Relaxed structures from a DFT study of interstitial Mg in LiNbO3 (R3c)

They can include metastable forms and reference structures, such as a clean host or a free molecule. Learned potentials proposed many of the starting structures, and made any amorphous part.

A periodic cell (Li16MgNb16O48, charge +2), relaxed in r2SCAN:
81
Lattice="-5.1376 -8.8986 0 -10.2753 0 0 -5.1376 -2.9662 -9.2559" pbc="T T T"
Li -12.844 -7.417 -9.19
Li -7.695 -7.423 -9.201
Li -10.289 -2.974 -9.198
Li -5.139 -2.947 -9.195
Nb -17.972 -10.375 -8.788
Nb -12.846 -10.353 -8.483
Nb -15.383 -5.945 -8.487
Nb -10.3 -5.948 -8.487
O -17.372 -8.897 -7.654
O -9.3 -10.608 -7.649
O -14.503 -10.53 -7.584
O -12.142 -8.826 -7.607
O -14.415 -7.324 -7.609
O -9.323 -7.298 -7.586
O -6.807 -6.156 -7.624
O -11.975 -6.11 -7.609
O -14.708 -4.432 -7.582
O -9.624 -4.381 -7.622
O -11.858 -2.76 -7.648
O -6.686 -2.824 -7.622
Li -15.445 -8.894 -6.93
Li -10.257 -8.934 -6.925
Li -12.823 -4.421 -6.922
Li -7.7 -4.449 -6.914
Li -17.961 -10.376 -6.39
Nb -12.847 -7.415 -6.198
Nb -7.697 -7.406 -6.219
Nb -10.287 -2.982 -6.221
Nb -5.142 -2.949 -6.223
O -16.263 -10.351 -5.313
O -10.939 -10.321 -5.317
O -8.608 -8.905 -5.322
O -13.848 -8.79 -5.313
O -16.321 -7.622 -5.31
O -11.162 -7.598 -5.306
O -13.536 -5.867 -5.313
O -8.392 -5.89 -5.32
O -11.287 -4.318 -5.322
O -6.126 -4.319 -5.327
O -8.62 -3.141 -5.314
O -13.679 -3.005 -5.314
Li -10.267 -5.918 -4.604
Li -5.152 -5.93 -4.607
Li -7.703 -1.494 -4.605
Mg -2.584 -1.478 -4.212
Nb -15.366 -8.888 -3.886
Nb -10.314 -8.861 -3.881
Nb -12.857 -4.501 -3.879
Nb -7.699 -4.44 -3.922
O -11.953 -9.085 -3.006
O -14.737 -7.362 -3.002
O -9.564 -7.35 -3.03
O -11.853 -5.816 -3.003
O -6.723 -5.814 -3.015
O -9.382 -4.632 -3.02
O -4.272 -4.617 -3.035
O -12.202 -2.926 -2.954
O -7.019 -2.912 -3.011
O -9.285 -1.391 -3.03
O -6.785 -9.123 -2.946
O -4.131 -1.32 -2.947
Li -12.849 -7.42 -2.397
Li -7.693 -7.445 -2.281
Li -10.3 -2.97 -2.289
Li -5.118 -2.944 -2.275
Nb -10.219 -5.89 -1.597
Nb -5.203 -5.905 -1.595
Nb -7.707 -1.542 -1.587
Nb -2.569 -1.482 -1.42
O -13.574 -8.861 -0.762
O -11.235 -7.328 -0.775
O -13.738 -6.071 -0.763
O -6.132 -7.279 -0.684
O -8.587 -6.109 -0.67
O -10.949 -4.409 -0.681
O -5.837 -4.379 -0.68
O -8.705 -2.871 -0.681
O -6.053 -1.669 -0.675
O -8.408 -8.837 -0.618
O -3.562 -2.868 -0.625
O -11.155 -1.653 -0.614

A periodic cell (Li16MgNb16O48, charge +1, atomic moments summing to 0.9 μB), relaxed in r2SCAN:
81
Lattice="-5.1376 -8.8986 0 -10.2753 0 0 -5.1376 -2.9662 -9.2559" pbc="T T T"
Li -17.952 -7.434 -9.198
Li -12.85 -7.402 -9.215
Li -10.292 -2.961 -9.195
Li -5.129 -2.964 -9.199
Nb -17.986 -10.416 -8.834
Nb -12.849 -10.346 -8.483
Nb -15.374 -5.967 -8.519
Nb -10.3 -5.945 -8.481
O -9.313 -10.59 -7.616
O -14.506 -10.53 -7.586
O -17.391 -8.885 -7.616
O -12.138 -8.826 -7.606
O -14.413 -7.335 -7.604
O -9.341 -7.296 -7.575
O -11.981 -6.105 -7.613
O -6.816 -6.132 -7.619
O -14.733 -4.432 -7.558
O -9.619 -4.379 -7.622
O -11.862 -2.765 -7.634
O -6.705 -2.825 -7.618
Li -15.463 -8.903 -6.953
Li -10.254 -8.938 -6.92
Li -7.708 -4.456 -6.922
Li -12.836 -4.416 -6.949
Li -18.008 -10.368 -6.42
Nb -7.654 -7.424 -6.272
Nb -5.129 -2.95 -6.256
Nb -12.856 -7.415 -6.2
Nb -10.298 -2.983 -6.219
O -16.254 -10.348 -5.311
O -10.952 -10.318 -5.309
O -8.616 -8.89 -5.279
O -13.842 -8.795 -5.305
O -16.301 -7.619 -5.303
O -11.168 -7.593 -5.306
O -13.535 -5.865 -5.306
O -8.392 -5.896 -5.309
O -11.278 -4.328 -5.316
O -6.115 -4.286 -5.283
O -8.625 -3.145 -5.323
O -13.667 -3.005 -5.31
Li -10.265 -5.939 -4.614
Li -5.159 -5.916 -4.612
Li -7.698 -1.516 -4.609
Mg -2.568 -1.478 -4.22
Nb -7.707 -4.499 -3.973
Nb -15.361 -8.874 -3.878
Nb -10.301 -8.881 -3.913
Nb -12.856 -4.494 -3.877
O -11.953 -9.076 -3.002
O -6.785 -9.118 -2.952
O -14.718 -7.356 -2.995
O -9.59 -7.356 -3.017
O -11.857 -5.81 -2.998
O -6.704 -5.834 -3.009
O -9.386 -4.604 -2.992
O -4.264 -4.616 -3.026
O -12.2 -2.914 -2.956
O -7.048 -2.933 -2.98
O -9.293 -1.387 -3.033
O -4.128 -1.333 -2.95
Li -12.838 -7.427 -2.415
Li -7.704 -7.447 -2.292
Li -10.285 -2.965 -2.275
Li -5.136 -2.956 -2.297
Nb -10.194 -5.883 -1.624
Nb -5.212 -5.91 -1.585
Nb -7.662 -1.561 -1.638
Nb -2.58 -1.485 -1.418
O -13.568 -8.859 -0.76
O -11.213 -7.277 -0.708
O -6.12 -7.293 -0.674
O -13.746 -6.069 -0.75
O -8.556 -6.108 -0.685
O -10.951 -4.399 -0.669
O -5.842 -4.378 -0.678
O -6.032 -1.666 -0.676
O -8.415 -8.832 -0.625
O -3.557 -2.878 -0.619
O -8.719 -2.825 -0.649
O -11.168 -1.644 -0.617

A periodic cell (Li16MgNb16O48, charge +2), relaxed in r2SCAN:
81
Lattice="-5.1376 -8.8986 0 -10.2753 0 0 -5.1376 -2.9662 -9.2559" pbc="T T T"
Li -17.988 -7.47 -9.25
Li -10.256 -2.998 -9.252
Li -15.401 -2.994 -9.24
Nb -10.272 -5.943 -8.775
Nb -12.824 -10.467 -8.559
Nb -17.949 -10.437 -8.552
Nb -15.398 -5.953 -8.563
O -14.507 -10.658 -7.675
O -9.385 -10.582 -7.673
O -17.311 -8.883 -7.663
O -12.112 -8.922 -7.664
O -14.39 -7.332 -7.679
O -9.317 -7.298 -7.664
O -11.867 -6.192 -7.674
O -6.796 -6.146 -7.656
O -9.629 -4.508 -7.656
O -14.696 -4.423 -7.673
O -11.856 -2.901 -7.652
O -6.689 -2.91 -7.676
Li -15.399 -8.977 -6.972
Li -12.807 -4.515 -6.976
Li -7.705 -4.469 -6.958
Mg -10.246 -8.937 -6.908
Nb -12.895 -7.442 -6.261
Li -10.269 -5.983 -6.269
Nb -7.646 -7.424 -6.248
Nb -5.106 -3.062 -6.234
Nb -10.261 -3.005 -6.232
O -16.094 -10.377 -5.363
O -10.912 -10.343 -5.417
O -13.828 -8.837 -5.374
O -8.717 -8.801 -5.418
O -11.117 -7.599 -5.429
O -13.516 -5.923 -5.357
O -8.484 -5.937 -5.362
O -11.196 -4.469 -5.371
O -6.133 -4.39 -5.364
O -13.711 -3.207 -5.353
O -8.593 -3.204 -5.357
O -16.287 -7.625 -5.341
Li -12.851 -1.51 -4.658
Li -7.666 -1.536 -4.673
Li -15.396 -5.954 -4.596
Li -10.26 -5.981 -4.197
Nb -15.39 -8.948 -3.936
Nb -10.258 -8.936 -3.898
Nb -12.805 -4.495 -3.916
Nb -7.699 -4.498 -3.919
O -11.952 -9.119 -3.083
O -6.803 -9.13 -3.061
O -6.701 -5.872 -3.077
O -4.21 -4.701 -3.064
O -12.121 -2.955 -3.06
O -7.013 -2.962 -3.059
O -4.125 -1.408 -3.072
O -14.705 -7.423 -3.045
O -9.592 -7.407 -3.001
O -11.822 -5.853 -3.004
O -9.36 -4.698 -2.989
O -9.274 -1.426 -3.049
Li -5.115 -3.034 -2.453
Li -7.693 -7.454 -2.32
Li -12.815 -7.448 -2.321
Li -10.257 -3.038 -2.328
Nb -5.12 -6.014 -1.636
Nb -7.743 -1.517 -1.647
Nb -2.523 -1.511 -1.644
Nb -10.261 -5.965 -1.525
O -5.836 -4.453 -0.786
O -3.527 -2.916 -0.788
O -6.016 -1.674 -0.784
O -13.518 -8.888 -0.728
O -8.376 -8.904 -0.733
O -11.265 -7.353 -0.694
O -6.13 -7.354 -0.743
O -13.747 -6.165 -0.716
O -8.588 -6.157 -0.681
O -10.962 -4.428 -0.688
O -8.684 -2.885 -0.724
O -11.151 -1.707 -0.721
Li -7.685 -4.508 -0.003

A periodic cell (Li16MgNb16O48, charge +1, atomic moments summing to 0.9 μB), relaxed in r2SCAN:
81
Lattice="-5.1376 -8.8986 0 -10.2753 0 0 -5.1376 -2.9662 -9.2559" pbc="T T T"
Nb -12.789 -10.41 -8.586
Nb -17.954 -10.315 -8.56
Li -10.244 -8.87 -8.611
Nb -10.204 -5.959 -8.582
Nb -15.414 -5.921 -8.529
O -9.39 -10.455 -7.662
O -14.397 -7.278 -7.664
O -11.925 -6.105 -7.679
O -14.704 -4.368 -7.654
O -9.576 -4.404 -7.655
O -11.836 -2.831 -7.669
O -14.48 -10.521 -7.646
O -17.253 -8.862 -7.608
O -12.043 -8.855 -7.62
O -9.358 -7.385 -7.616
O -6.782 -6.084 -7.624
O -6.682 -2.843 -7.638
Li -12.818 -4.458 -7.12
Li -15.366 -8.861 -6.955
Li -7.693 -4.453 -6.956
Li -10.234 -8.896 -6.507
Nb -12.763 -7.415 -6.306
Nb -7.696 -7.409 -6.257
Nb -10.239 -2.924 -6.345
Nb -5.118 -2.947 -6.241
O -13.824 -8.745 -5.363
O -13.5 -5.864 -5.368
O -8.36 -5.847 -5.385
O -8.548 -3.119 -5.376
O -16.094 -10.335 -5.337
O -10.915 -10.306 -5.302
O -8.694 -8.733 -5.288
O -16.314 -7.6 -5.349
O -11.16 -7.58 -5.285
O -11.172 -4.304 -5.302
O -6.069 -4.304 -5.331
O -13.703 -3.089 -5.344
Li -15.4 -5.966 -4.861
Li -12.805 -10.334 -4.637
Li -7.695 -10.314 -4.641
Li -10.186 -5.947 -4.646
Nb -12.751 -4.455 -4.128
Nb -15.352 -8.963 -4.011
Nb -7.745 -4.349 -3.991
Nb -10.271 -8.896 -3.843
O -6.741 -5.816 -3.099
O -11.95 -9.059 -3.002
O -6.788 -9.08 -3.049
O -14.712 -7.387 -3.048
O -9.576 -7.316 -3.006
O -9.361 -4.627 -3.046
O -6.992 -2.911 -3.027
O -9.25 -1.383 -3.043
O -4.138 -1.341 -2.987
O -11.906 -5.715 -2.897
O -4.123 -4.591 -2.923
O -12.192 -2.98 -2.895
Li -7.696 -7.439 -2.376
Li -12.845 -7.416 -2.303
Li -10.245 -2.969 -2.301
Li -5.111 -2.929 -2.287
Nb -5.208 -5.941 -1.902
Nb -2.469 -1.399 -1.663
Nb -10.185 -5.948 -1.597
Nb -7.705 -1.483 -1.577
Mg -12.865 -4.449 -1.264
O -13.504 -8.848 -0.693
O -8.364 -8.787 -0.717
O -11.23 -7.265 -0.7
O -6.076 -7.221 -0.671
O -13.769 -6.119 -0.709
O -8.551 -6.049 -0.682
O -5.744 -4.458 -0.676
O -10.953 -4.375 -0.739
O -8.694 -2.851 -0.72
O -3.527 -2.804 -0.699
O -6.021 -1.689 -0.716
O -11.134 -1.633 -0.688
Li -15.364 -8.877 -0.009
Li -7.649 -4.395 -0.013
Li -5.128 -0.017 -0.033

A periodic cell (Li38MgNb38O114, charge +2), relaxed in r2SCAN:
191
Lattice="7.7065 10.3818 4.6279 12.8441 -1.4831 -4.6279 -5.1376 11.8649 -4.6279" pbc="T T T"
O 8.391 8.953 -7.671
O 6.126 10.503 -7.688
O 8.588 11.685 -7.683
Li 5.138 8.895 -6.933
Li 10.277 8.884 -6.928
Li 7.709 13.348 -6.937
Nb 10.272 5.945 -6.238
Nb 2.562 10.379 -6.238
Nb 7.717 10.38 -6.228
Nb 10.266 14.825 -6.238
O 12.053 3.007 -5.366
O 9.34 4.483 -5.37
O 6.837 5.74 -5.366
O 11.947 5.741 -5.365
O 4.46 7.464 -5.357
O 1.571 9.016 -5.361
O 6.71 9.021 -5.367
O 11.843 9.006 -5.358
O 4.24 10.195 -5.368
O 9.386 10.194 -5.354
O 1.882 11.919 -5.366
O 7.032 11.922 -5.363
O 12.163 11.916 -5.353
O 9.285 13.464 -5.362
O 11.954 14.647 -5.357
O 9.598 16.369 -5.358
O 9.58 7.453 -5.348
O -0.898 10.2 -5.346
O 4.144 13.453 -5.34
O 6.822 14.66 -5.335
O 11.855 17.91 -5.349
Li 2.571 7.415 -4.62
Li 7.699 7.421 -4.616
Li 12.833 7.407 -4.617
Li -0.002 11.861 -4.615
Li 5.142 11.852 -4.631
Li 10.278 11.857 -4.617
Li 7.71 16.32 -4.621
Li 12.844 16.307 -4.605
Li 10.276 2.972 -4.21
Nb 10.28 0 -3.899
Nb 7.711 4.456 -3.912
Nb 12.84 4.455 -3.918
Nb 0.005 8.895 -3.925
Nb 5.131 8.883 -3.93
Nb 10.281 8.898 -3.909
Nb -2.564 13.332 -3.904
Nb 2.555 13.332 -3.913
Nb 7.719 13.34 -3.914
Nb 12.831 13.361 -3.942
Nb 10.277 17.795 -3.917
Nb 15.417 17.799 -3.914
O 8.595 -0.171 -3.07
O 13.835 3.083 -3.055
O 6.135 7.533 -3.052
O 5.824 10.434 -3.055
O 16.133 10.418 -3.052
O 3.552 11.965 -3.059
O 13.859 11.982 -3.062
O 6.033 13.156 -3.061
O 3.234 14.886 -3.055
O 8.404 14.888 -3.053
O 0.984 16.437 -3.051
O 6.132 16.445 -3.05
O 3.447 17.632 -3.052
O 10.964 19.341 -3.058
O 5.818 1.544 -3.043
O 10.951 1.539 -3.022
O 3.556 3.09 -3.039
O 8.709 3.093 -3.019
O 6.045 4.267 -3.041
O 11.175 4.258 -3.008
O 3.252 5.983 -3.042
O 8.404 5.988 -3.048
O 13.52 5.981 -3.044
O 0.995 7.529 -3.05
O 11.273 7.531 -3.042
O -1.678 8.684 -3.044
O 3.46 8.706 -3.044
O 8.6 8.718 -3.042
O 13.736 8.717 -3.041
O 0.677 10.427 -3.037
O 10.964 10.435 -3.037
O -1.584 11.971 -3.035
O 8.712 11.978 -3.04
O 0.878 13.154 -3.042
O 11.176 13.166 -3.039
O 16.371 13.158 -3.045
O -1.887 14.884 -3.042
O 13.53 14.881 -3.046
O 11.272 16.437 -3.038
O 16.403 16.426 -3.043
O 8.594 17.621 -3.043
O 13.737 17.612 -3.043
Li 5.134 14.825 -2.404
Li 7.709 1.493 -2.31
Li 5.144 5.93 -2.308
Li 10.281 5.927 -2.309
Li 15.402 5.927 -2.301
Li -0.012 5.953 -2.336
Li 2.565 10.37 -2.31
Li 7.712 10.379 -2.315
Li 12.84 10.375 -2.306
Li -0.008 14.819 -2.312
Li 10.282 14.831 -2.306
Li 15.423 14.831 -2.342
Li 7.702 19.287 -2.302
Nb 0.054 3.006 -1.627
Nb 5.139 2.956 -1.599
Nb 2.559 7.398 -1.614
Nb 7.71 7.419 -1.606
Nb 12.838 7.414 -1.593
Nb 17.991 7.364 -1.616
Nb 5.143 11.824 -1.645
Nb -0.002 11.853 -1.599
Nb 10.285 11.869 -1.605
Nb 15.338 11.881 -1.633
Li 17.972 13.353 -1.648
Nb 2.517 16.329 -1.647
Nb 7.729 16.333 -1.634
Nb 12.859 16.311 -1.606
Nb 5.138 20.769 -1.595
Nb 10.271 2.972 -1.53
O 17.324 8.996 -0.804
O 19.524 10.522 -0.801
O 17.124 11.733 -0.81
O 4.422 13.397 -0.793
O 6.728 14.922 -0.786
O 4.25 16.17 -0.793
O 1.882 0.075 -0.737
O 4.137 1.605 -0.724
O 1.674 2.812 -0.715
O 6.809 2.781 -0.726
O 4.457 4.512 -0.73
O 9.574 4.512 -0.702
O 1.553 6.033 -0.746
O 6.71 6.059 -0.734
O 11.845 6.057 -0.722
O 4.236 7.235 -0.728
O 9.383 7.243 -0.727
O 14.525 7.229 -0.735
O 1.88 8.943 -0.729
O 7.023 8.962 -0.73
O 12.165 8.961 -0.727
O 4.142 10.495 -0.739
O 9.281 10.505 -0.723
O 14.431 10.497 -0.733
O 1.673 11.674 -0.724
O 6.802 11.691 -0.731
O 11.961 11.687 -0.732
O 9.597 13.404 -0.727
O 14.722 13.404 -0.726
O 1.582 14.955 -0.732
O 11.853 14.953 -0.724
O 9.382 16.135 -0.731
O 7.02 17.841 -0.726
O 1.877 17.858 -0.736
O 4.137 19.408 -0.726
O 1.675 20.588 -0.731
Li 2.578 4.457 0.023
Li 7.693 4.451 0.003
Li 5.134 8.909 0.003
Li 10.283 8.9 0.013
Li 15.43 8.892 -0.019
Li 2.566 13.334 -0.015
Li 7.704 13.338 -0.007
Li 12.838 13.349 0.026
Li 5.133 17.815 0.006
Nb 5.116 14.858 0.486
Nb 5.121 5.939 0.685
Nb 10.27 5.951 0.72
Nb 2.549 10.351 0.693
Nb 7.732 10.374 0.686
Nb 12.838 10.379 0.717
Nb 10.288 14.829 0.698
O 3.463 5.756 1.581
O 5.822 7.488 1.577
O 10.956 7.488 1.594
O 3.562 9.013 1.579
O 8.692 9.025 1.591
O 13.835 9.018 1.583
O 6.018 10.24 1.569
O 11.164 10.206 1.588
O 8.366 11.935 1.58
O 6.067 13.505 1.586
O 8.583 14.657 1.579
O 5.776 16.297 1.595
Li 7.711 7.419 2.324
Li 10.275 11.862 2.326
Mg 5.145 11.877 2.354
Li 7.699 10.402 4.613

A periodic cell (Li16MgNb16O48, charge +2), relaxed in HSE06:
81
Lattice="-5.1376 -8.8986 0 -10.2753 0 0 -5.1376 -2.9662 -9.2559" pbc="T T T"
Nb -10.278 -5.948 -8.763
Nb -12.823 -10.466 -8.554
Nb -15.399 -5.959 -8.556
Nb -17.947 -10.43 -8.547
O -14.463 -10.693 -7.67
O -9.35 -10.607 -7.674
O -17.355 -8.898 -7.66
O -12.151 -8.942 -7.658
O -14.374 -7.28 -7.671
O -9.317 -7.263 -7.66
O -11.834 -6.216 -7.673
O -9.672 -4.53 -7.658
O -14.753 -4.445 -7.666
O -6.682 -2.858 -7.673
O -6.753 -6.187 -7.648
O -11.845 -2.841 -7.648
Li -15.396 -8.977 -6.989
Li -12.807 -4.504 -7.002
Li -7.703 -4.472 -6.984
Mg -10.25 -8.937 -6.917
Nb -12.895 -7.442 -6.256
Li -10.269 -5.979 -6.289
Nb -7.653 -7.427 -6.245
Nb -5.108 -3.063 -6.231
Nb -10.256 -3.007 -6.23
O -16.037 -10.402 -5.352
O -10.866 -10.36 -5.42
O -13.839 -8.777 -5.363
O -8.728 -8.761 -5.421
O -11.153 -7.63 -5.426
O -8.433 -5.951 -5.364
O -13.465 -5.946 -5.355
O -11.205 -4.417 -5.368
O -6.136 -4.332 -5.354
O -8.63 -3.236 -5.353
O -16.343 -7.661 -5.33
O -13.756 -3.243 -5.349
Li -12.846 -1.516 -4.681
Li -7.667 -1.532 -4.694
Li -15.398 -5.957 -4.616
Li -10.254 -5.975 -4.209
Nb -15.394 -8.95 -3.924
Nb -10.256 -8.939 -3.897
Nb -12.81 -4.496 -3.911
Nb -7.701 -4.492 -3.91
O -11.905 -9.156 -3.075
O -6.694 -5.815 -3.069
O -4.172 -4.734 -3.059
O -7.064 -2.979 -3.052
O -4.118 -1.356 -3.062
O -6.76 -9.173 -3.047
O -14.762 -7.44 -3.036
O -9.635 -7.428 -3.002
O -11.814 -5.803 -3.002
O -9.322 -4.726 -2.987
O -12.176 -2.98 -3.049
O -9.262 -1.365 -3.032
Li -5.116 -3.033 -2.476
Li -10.259 -3.033 -2.351
Li -12.816 -7.451 -2.346
Li -7.688 -7.454 -2.345
Nb -5.121 -6.009 -1.627
Nb -7.74 -1.517 -1.634
Nb -2.526 -1.515 -1.631
Nb -10.26 -5.967 -1.529
O -5.783 -4.465 -0.775
O -3.546 -2.862 -0.772
O -6.054 -1.719 -0.766
O -13.463 -8.909 -0.726
O -8.322 -8.923 -0.728
O -11.274 -7.296 -0.692
O -6.138 -7.297 -0.738
O -13.787 -6.196 -0.715
O -8.631 -6.194 -0.675
O -10.905 -4.449 -0.681
O -8.695 -2.829 -0.718
O -11.195 -1.745 -0.711
Li -12.846 -4.503 -0.022
Li -7.686 -4.508 -0.029
Li -10.26 -0.026 -0.013
Li -5.12 -0.028 -0.023

A periodic cell (Li16MgNb16O48, charge +1, net moment 1 μB), relaxed in HSE06:
81
Lattice="-5.1376 -8.8986 0 -10.2753 0 0 -5.1376 -2.9662 -9.2559" pbc="T T T"
Nb -12.784 -10.406 -8.576
Li -10.237 -8.869 -8.636
Nb -10.212 -5.966 -8.575
Nb -17.948 -10.312 -8.549
Nb -15.416 -5.917 -8.524
O -9.346 -10.489 -7.661
O -14.392 -7.226 -7.661
O -11.889 -6.143 -7.671
O -11.82 -2.775 -7.657
O -14.426 -10.567 -7.632
O -17.299 -8.876 -7.604
O -12.093 -8.866 -7.617
O -9.34 -7.333 -7.613
O -6.737 -6.117 -7.611
O -14.749 -4.386 -7.649
O -9.633 -4.433 -7.643
O -6.67 -2.789 -7.634
Li -12.814 -4.455 -7.147
Li -15.362 -8.864 -6.981
Li -7.694 -4.456 -6.983
Li -10.233 -8.892 -6.528
Nb -12.77 -7.412 -6.295
Nb -10.233 -2.932 -6.329
Nb -7.692 -7.407 -6.245
Nb -5.116 -2.947 -6.234
O -13.839 -8.685 -5.35
O -13.445 -5.875 -5.359
O -8.309 -5.869 -5.375
O -8.586 -3.17 -5.361
O -16.03 -10.348 -5.33
O -10.868 -10.324 -5.305
O -8.702 -8.685 -5.289
O -16.352 -7.633 -5.343
O -11.202 -7.61 -5.289
O -6.077 -4.253 -5.333
O -11.201 -4.235 -5.277
O -13.743 -3.129 -5.33
Li -15.398 -5.966 -4.889
Li -12.807 -10.334 -4.668
Li -7.689 -10.314 -4.672
Li -10.185 -5.94 -4.677
Nb -12.756 -4.458 -4.112
Nb -15.358 -8.962 -4
Nb -7.739 -4.358 -3.979
Nb -10.27 -8.889 -3.85
O -6.709 -5.766 -3.075
O -11.905 -9.095 -3.002
O -6.752 -9.127 -3.033
O -14.776 -7.398 -3.036
O -9.629 -7.331 -2.997
O -9.315 -4.661 -3.043
O -7.046 -2.931 -3.03
O -9.241 -1.322 -3.04
O -4.131 -1.28 -2.986
O -11.896 -5.675 -2.907
O -4.111 -4.64 -2.916
O -12.244 -2.984 -2.885
Li -7.696 -7.441 -2.402
Li -12.852 -7.421 -2.33
Li -10.244 -2.968 -2.33
Li -5.113 -2.923 -2.316
Nb -5.198 -5.937 -1.883
Nb -2.472 -1.412 -1.656
Nb -10.197 -5.947 -1.59
Nb -7.702 -1.479 -1.572
Mg -12.872 -4.445 -1.267
O -13.452 -8.865 -0.69
O -8.301 -8.807 -0.705
O -11.239 -7.217 -0.695
O -6.088 -7.17 -0.665
O -13.79 -6.142 -0.705
O -8.603 -6.086 -0.676
O -5.702 -4.475 -0.676
O -10.922 -4.388 -0.744
O -8.704 -2.795 -0.718
O -3.542 -2.768 -0.696
O -11.181 -1.666 -0.684
O -6.062 -1.723 -0.71
Li -5.119 -0.021 -0.053
Li -15.36 -8.876 -0.036
Li -7.655 -4.395 -0.041

A periodic cell (Li16MgNb16O48, charge +1, net moment 1 μB), relaxed in HSE06:
81
Lattice="-5.1376 -8.8986 0 -10.2753 0 0 -5.1376 -2.9662 -9.2559" pbc="T T T"
Nb -10.276 -5.946 -8.761
Nb -17.946 -10.452 -8.566
Nb -15.391 -5.95 -8.583
Nb -12.818 -10.467 -8.549
O -14.466 -10.682 -7.675
O -9.362 -10.61 -7.692
O -12.139 -8.946 -7.655
O -14.363 -7.273 -7.68
O -9.311 -7.265 -7.661
O -11.829 -6.209 -7.677
O -6.731 -6.159 -7.671
O -9.662 -4.53 -7.658
O -14.738 -4.423 -7.668
O -11.836 -2.864 -7.663
O -6.696 -2.868 -7.672
O -17.368 -8.946 -7.64
Li -15.403 -8.961 -6.99
Li -12.811 -4.504 -7.013
Li -7.71 -4.494 -6.959
Mg -10.231 -8.943 -6.891
Nb -12.898 -7.446 -6.253
Nb -7.609 -7.415 -6.294
Li -10.249 -5.977 -6.277
Nb -5.103 -3.077 -6.239
Nb -10.261 -2.999 -6.234
O -16.056 -10.4 -5.357
O -10.876 -10.38 -5.426
O -13.836 -8.784 -5.367
O -8.806 -8.757 -5.362
O -11.171 -7.613 -5.427
O -13.472 -5.943 -5.355
O -11.207 -4.413 -5.369
O -6.127 -4.339 -5.352
O -8.638 -3.204 -5.364
O -16.31 -7.667 -5.334
O -8.466 -5.884 -5.303
O -13.748 -3.236 -5.344
Li -18.009 -10.38 -4.718
Li -7.645 -1.54 -4.678
Li -15.402 -5.968 -4.617
Li -10.228 -5.978 -4.204
Nb -7.738 -4.551 -3.952
Nb -15.406 -8.942 -3.932
Nb -10.205 -8.944 -3.912
Nb -12.807 -4.494 -3.915
O -11.906 -9.161 -3.108
O -6.691 -5.819 -3.062
O -4.172 -4.732 -3.06
O -7.093 -2.985 -3.072
O -6.769 -9.167 -3.048
O -14.762 -7.438 -3.036
O -9.638 -7.432 -2.971
O -11.818 -5.806 -3.005
O -9.341 -4.713 -2.959
O -12.169 -2.987 -3.041
O -9.282 -1.361 -3.043
O -4.116 -1.381 -3.038
Li -5.154 -3.042 -2.498
Li -12.805 -7.479 -2.349
Li -7.686 -7.452 -2.341
Li -10.249 -3.023 -2.34
Nb -7.713 -1.531 -1.691
Nb -5.119 -6.008 -1.63
Nb -2.533 -1.521 -1.634
Nb -10.251 -5.963 -1.536
O -13.447 -8.918 -0.758
O -5.782 -4.466 -0.776
O -3.528 -2.87 -0.759
O -6.038 -1.728 -0.78
O -8.322 -8.928 -0.724
O -11.273 -7.283 -0.683
O -6.135 -7.302 -0.739
O -13.785 -6.193 -0.719
O -8.625 -6.193 -0.672
O -10.908 -4.449 -0.676
O -8.686 -2.817 -0.737
O -11.184 -1.738 -0.731
Li -12.836 -4.514 -0.016
Li -7.692 -4.492 -0.038
Li -10.23 -0.031 -0.024
Li -5.128 -0.028 -0.029

A periodic cell (Li16MgNb16O48, charge +2), relaxed in DD-RSH-CAM:
81
Lattice="-5.1376 -8.8986 0 -10.2753 0 0 -5.1376 -2.9662 -9.2559" pbc="T T T"
Nb -10.28 -5.952 -8.758
Nb -12.82 -10.465 -8.553
Nb -15.399 -5.962 -8.555
Nb -17.949 -10.426 -8.545
O -14.446 -10.709 -7.668
O -9.342 -10.606 -7.671
O -17.373 -8.899 -7.661
O -12.156 -8.948 -7.653
O -14.363 -7.26 -7.668
O -9.323 -7.258 -7.651
O -11.822 -6.227 -7.668
O -9.691 -4.539 -7.653
O -14.776 -4.448 -7.664
O -6.676 -2.841 -7.674
O -6.739 -6.206 -7.644
O -11.839 -2.817 -7.646
Li -15.395 -8.978 -6.993
Li -12.808 -4.499 -7.01
Li -7.7 -4.473 -6.991
Mg -10.252 -8.939 -6.914
Nb -12.892 -7.442 -6.256
Li -10.27 -5.98 -6.292
Nb -7.658 -7.431 -6.246
Nb -5.109 -3.06 -6.233
Nb -10.254 -3.008 -6.231
O -10.848 -10.359 -5.425
O -13.846 -8.754 -5.359
O -8.739 -8.749 -5.427
O -11.16 -7.646 -5.434
O -13.444 -5.952 -5.353
O -8.416 -5.955 -5.367
O -11.21 -4.4 -5.37
O -6.14 -4.308 -5.351
O -8.642 -3.251 -5.353
O -16.014 -10.409 -5.348
O -16.363 -7.679 -5.325
O -13.771 -3.258 -5.347
Li -12.845 -1.519 -4.687
Li -7.668 -1.53 -4.7
Li -15.399 -5.957 -4.622
Li -10.252 -5.974 -4.209
Nb -15.395 -8.951 -3.922
Nb -10.255 -8.941 -3.901
Nb -12.811 -4.497 -3.913
Nb -7.7 -4.491 -3.911
O -11.888 -9.172 -3.072
O -6.688 -5.794 -3.068
O -4.159 -4.748 -3.059
O -4.112 -1.336 -3.06
O -6.745 -9.192 -3.042
O -14.784 -7.444 -3.034
O -9.654 -7.43 -3.006
O -11.804 -5.786 -3.004
O -9.311 -4.741 -2.988
O -12.198 -2.986 -3.045
O -7.085 -2.983 -3.049
O -9.254 -1.342 -3.026
Li -5.117 -3.033 -2.483
Li -12.815 -7.45 -2.354
Li -7.687 -7.453 -2.353
Li -10.26 -3.032 -2.36
Nb -5.121 -6.009 -1.628
Nb -7.739 -1.517 -1.631
Nb -2.527 -1.516 -1.628
Nb -10.259 -5.968 -1.528
O -5.761 -4.469 -0.77
O -3.555 -2.841 -0.764
O -6.069 -1.739 -0.757
O -13.442 -8.912 -0.723
O -8.3 -8.926 -0.726
O -11.281 -7.274 -0.688
O -6.144 -7.277 -0.737
O -13.8 -6.21 -0.716
O -8.645 -6.21 -0.672
O -10.882 -4.454 -0.678
O -8.703 -2.808 -0.716
O -11.21 -1.763 -0.708
Li -12.846 -4.503 -0.029
Li -7.684 -4.509 -0.036
Li -10.26 -0.024 -0.02
Li -5.12 -0.027 -0.03
